Relaxed structures: GeO2

Films of GeO2 with (101) faces were cut to different thicknesses. Each has the bulk's composition, and bare surfaces. The in-plane lattice was held at the bulk's, and all atoms relaxed.

The (101) surface of GeO2 (P42/mnm), 4.8 Å film, relaxed in r2SCAN:
12
Lattice="4.4105 0 0 0 5.2622 0 0 0 16.8973" pbc="T T F"
O 1.233 0.305 6.386
O 0.972 2.936 6.386
Ge 1.611 1.671 7.377
Ge 0.595 4.302 7.377
O 3.241 1.997 7.894
O 3.374 4.628 7.894
O 1.036 1.194 9.003
O 1.169 3.826 9.003
Ge 3.816 1.52 9.52
Ge 2.8 4.151 9.52
O 3.178 0.255 10.511
O 3.438 2.886 10.511

The (101) surface of GeO2 (P42/mnm), 4.8 Å film, relaxed in PBEsol:
12
Lattice="4.4279 0 0 0 5.2845 0 0 0 16.8973" pbc="T T F"
O 1.262 0.356 6.369
O 0.952 2.999 6.369
Ge 1.587 1.738 7.386
Ge 0.627 4.38 7.386
O 3.237 2.064 7.908
O 3.405 4.706 7.908
O 1.023 1.141 8.989
O 1.191 3.783 8.989
Ge 3.801 1.466 9.511
Ge 2.841 4.109 9.511
O 3.166 0.206 10.529
O 3.476 2.848 10.529

The (101) surface of GeO2 (P42/mnm), 7.3 Å film, relaxed in r2SCAN:
18
Lattice="4.4105 0 0 0 5.2622 0 0 0 19.314" pbc="T T F"
O 1.471 2.115 6.321
O 0.735 4.746 6.321
Ge 1.746 0.656 7.22
Ge 0.459 3.287 7.22
O 3.626 2.271 7.947
O 2.99 4.902 7.947
O 1.09 0.803 8.919
O 1.116 3.434 8.919
Ge 0 2.127 9.657
Ge 2.205 4.758 9.657
O 3.295 0.821 10.395
O 3.321 3.452 10.395
O 0.785 1.984 11.367
O 1.42 4.615 11.367
Ge 3.951 0.968 12.094
Ge 2.665 3.599 12.094
O 2.94 2.14 12.993
O 3.676 4.771 12.993

The (101) surface of GeO2 (P42/mnm), 7.3 Å film, relaxed in PBEsol:
18
Lattice="4.4279 0 0 0 5.2845 0 0 0 19.314" pbc="T T F"
O 1.482 2.099 6.29
O 0.732 4.742 6.29
Ge 1.728 0.638 7.212
Ge 0.486 3.28 7.212
O 3.642 2.288 7.941
O 3 4.931 7.941
O 1.05 0.766 8.912
O 1.164 3.408 8.912
Ge 0 2.136 9.657
Ge 2.214 4.779 9.657
O 3.264 0.865 10.402
O 3.378 3.507 10.402
O 0.786 1.984 11.373
O 1.428 4.626 11.373
Ge 3.942 0.992 12.102
Ge 2.7 3.635 12.102
O 2.946 2.173 13.024
O 3.696 4.815 13.024

The (101) surface of GeO2 (P42/mnm), 9.7 Å film, relaxed in r2SCAN:
24
Lattice="4.4105 0 0 0 5.2622 0 0 0 21.7307" pbc="T T F"
O 1.471 2.223 6.361
O 0.735 4.854 6.361
Ge 1.798 0.75 7.24
Ge 0.407 3.381 7.24
O 3.63 2.222 7.925
O 2.986 4.853 7.925
O 1.254 0.941 8.96
O 0.951 3.572 8.96
Ge 4.351 2.132 9.655
Ge 2.265 4.763 9.655
O 3.517 0.655 10.42
O 3.099 3.286 10.42
O 0.893 2.032 11.311
O 1.312 4.663 11.311
Ge 0.059 0.555 12.076
Ge 2.146 3.186 12.076
O 3.157 1.746 12.771
O 3.459 4.377 12.771
O 0.781 0.466 13.806
O 1.425 3.097 13.806
Ge 2.612 1.937 14.491
Ge 4.003 4.568 14.491
O 2.94 0.464 15.37
O 3.676 3.095 15.37

The (101) surface of GeO2 (P42/mnm), 12.1 Å film, relaxed in r2SCAN:
30
Lattice="4.4105 0 0 0 5.2622 0 0 0 24.1474" pbc="T T F"
O 1.473 2.228 6.368
O 0.733 4.859 6.368
Ge 1.804 0.753 7.244
Ge 0.402 3.384 7.244
O 3.633 2.216 7.931
O 2.982 4.847 7.931
O 1.259 0.945 8.964
O 0.946 3.576 8.964
Ge 4.365 2.129 9.662
Ge 2.25 4.76 9.662
O 3.518 0.643 10.414
O 3.098 3.275 10.414
O 0.862 2.043 11.327
O 1.343 4.674 11.327
Ge 0 0.56 12.074
Ge 2.205 3.191 12.074
O 3.067 1.708 12.821
O 3.548 4.339 12.821
O 0.892 0.476 13.734
O 1.313 3.107 13.734
Ge 2.16 1.622 14.486
Ge 0.045 4.253 14.486
O 3.151 0.175 15.183
O 3.464 2.806 15.183
O 1.428 1.535 16.216
O 0.777 4.166 16.216
Ge 2.607 0.367 16.904
Ge 4.009 2.998 16.904
O 3.678 1.523 17.779
O 2.938 4.154 17.779

The (101) surface of GeO2 (P42/mnm), 12.1 Å film, relaxed in PBEsol:
30
Lattice="4.4279 0 0 0 5.2845 0 0 0 24.1474" pbc="T T F"
O 1.484 2.246 6.333
O 0.73 4.889 6.333
Ge 1.806 0.765 7.224
Ge 0.408 3.407 7.224
O 3.649 2.224 7.908
O 2.993 4.866 7.908
O 1.27 0.956 8.954
O 0.944 3.598 8.954
Ge 4.38 2.14 9.65
Ge 2.261 4.782 9.65
O 3.534 0.649 10.407
O 3.108 3.291 10.407
O 0.863 2.052 11.322
O 1.351 4.694 11.322
Ge 0 0.562 12.074
Ge 2.214 3.205 12.074
O 3.077 1.715 12.825
O 3.565 4.357 12.825
O 0.894 0.476 13.741
O 1.32 3.118 13.741
Ge 2.167 1.627 14.497
Ge 0.047 4.269 14.497
O 3.158 0.169 15.194
O 3.484 2.811 15.194
O 1.435 1.543 16.239
O 0.779 4.185 16.239
Ge 2.622 0.359 16.923
Ge 4.02 3.002 16.923
O 3.698 1.52 17.814
O 2.944 4.163 17.814

The (101) surface of GeO2 (P42/mnm), 12.1 Å film, relaxed in r2SCAN+D3(BJ)-ATM:
30
Lattice="4.4014 0 0 0 5.2531 0 0 0 24.1474" pbc="T T F"
O 1.464 2.261 6.382
O 0.737 4.888 6.382
Ge 1.823 0.788 7.252
Ge 0.378 3.414 7.252
O 3.619 2.213 7.934
O 2.983 4.84 7.934
O 1.268 0.956 8.971
O 0.933 3.582 8.971
Ge 4.357 2.127 9.664
Ge 2.245 4.753 9.664
O 3.516 0.64 10.413
O 3.086 3.267 10.413
O 0.858 2.044 11.33
O 1.343 4.671 11.33
Ge 0 0.559 12.074
Ge 2.201 3.186 12.074
O 3.059 1.7 12.817
O 3.543 4.327 12.817
O 0.886 0.478 13.735
O 1.315 3.104 13.735
Ge 2.157 1.618 14.483
Ge 0.044 4.244 14.483
O 3.134 0.162 15.177
O 3.469 2.789 15.177
O 1.419 1.531 16.214
O 0.782 4.158 16.214
Ge 2.579 0.33 16.896
Ge 4.023 2.957 16.896
O 3.665 1.483 17.765
O 2.937 4.11 17.765
